Relaxed structures: MgZnSe2

In MgZnSe2, one Se atom in 16 (next to 4 Mg) was replaced by As, Br or Sb. All runs used one cell of 32 atoms, in which the atoms and the lattice relaxed.

As substituting for Se (next to 4 Mg) in MgZnSe2 (P3m1), 1 in 16, spin-polarized, relaxed in PBE (VASP):
{"group": "P3m1", "cell": {"a": 8.255, "c": 13.716}, "sites": [["As", "1a", 0, 0, 0.9286], ["Mg", "1a", 0, 0, 0.7403], ["Mg", "1c", "2/3", "1/3", 0.0047], ["Mg", "3d", 0.0006, 0.5003, 0.7458], ["Mg", "3d", 0.1658, 0.3317, 0.0087], ["Se", "1b", "1/3", "2/3", 0.4371], ["Se", "1c", "2/3", "1/3", 0.195], ["Se", "1c", "2/3", "1/3", 0.6788], ["Se", "3d", 0.0007, 0.5004, 0.9362], ["Se", "3d", 0.1669, 0.3338, 0.1976], ["Se", "3d", 0.168, 0.336, 0.6759], ["Se", "3d", 0.3339, 0.1669, 0.4379], ["Zn", "1b", "1/3", "2/3", 0.2566], ["Zn", "1c", "2/3", "1/3", 0.4972], ["Zn", "3d", 0.1672, 0.3344, 0.4954], ["Zn", "3d", 0.3344, 0.1672, 0.2564]]}

Br substituting for Se (next to 4 Mg) in MgZnSe2 (P3m1), 1 in 16, relaxed in PBE (VASP):
{"group": "P3m1", "cell": {"a": 8.36, "c": 13.644}, "sites": [["Br", "1a", 0, 0, 0.9363], ["Mg", "1a", 0, 0, 0.7265], ["Mg", "1c", "2/3", "1/3", 0.0097], ["Mg", "3d", 0.1773, 0.3546, 0.0108], ["Mg", "3d", 0.5012, 0.0024, 0.7439], ["Se", "1b", "1/3", "2/3", 0.4383], ["Se", "1c", "2/3", "1/3", 0.198], ["Se", "1c", "2/3", "1/3", 0.6786], ["Se", "3d", 0.1659, 0.3317, 0.1973], ["Se", "3d", 0.1686, 0.3371, 0.6791], ["Se", "3d", 0.3332, 0.1666, 0.4394], ["Se", "3d", 0.5016, 0.0032, 0.9362], ["Zn", "1b", "1/3", "2/3", 0.2549], ["Zn", "1c", "2/3", "1/3", 0.4929], ["Zn", "3d", 0.1672, 0.3344, 0.4922], ["Zn", "3d", 0.3347, 0.1673, 0.256]]}

Sb substituting for Se (next to 4 Mg) in MgZnSe2 (P3m1), 1 in 16, spin-polarized, relaxed in PBE (VASP):
{"group": "P3m1", "cell": {"a": 8.283, "c": 13.818}, "sites": [["Mg", "1a", 0, 0, 0.7245], ["Mg", "1c", "2/3", "1/3", 0.005], ["Mg", "3d", 0.0007, 0.5003, 0.7462], ["Mg", "3d", 0.1722, 0.3445, 0.0136], ["Sb", "1a", 0, 0, 0.9231], ["Se", "1b", "1/3", "2/3", 0.4367], ["Se", "1c", "2/3", "1/3", 0.195], ["Se", "1c", "2/3", "1/3", 0.6795], ["Se", "3d", 0.0005, 0.5003, 0.9364], ["Se", "3d", 0.1674, 0.3348, 0.2007], ["Se", "3d", 0.1705, 0.3409, 0.673], ["Se", "3d", 0.3343, 0.1672, 0.4382], ["Zn", "1b", "1/3", "2/3", 0.2587], ["Zn", "1c", "2/3", "1/3", 0.498], ["Zn", "3d", 0.168, 0.336, 0.4941], ["Zn", "3d", 0.3358, 0.1679, 0.2576]]}
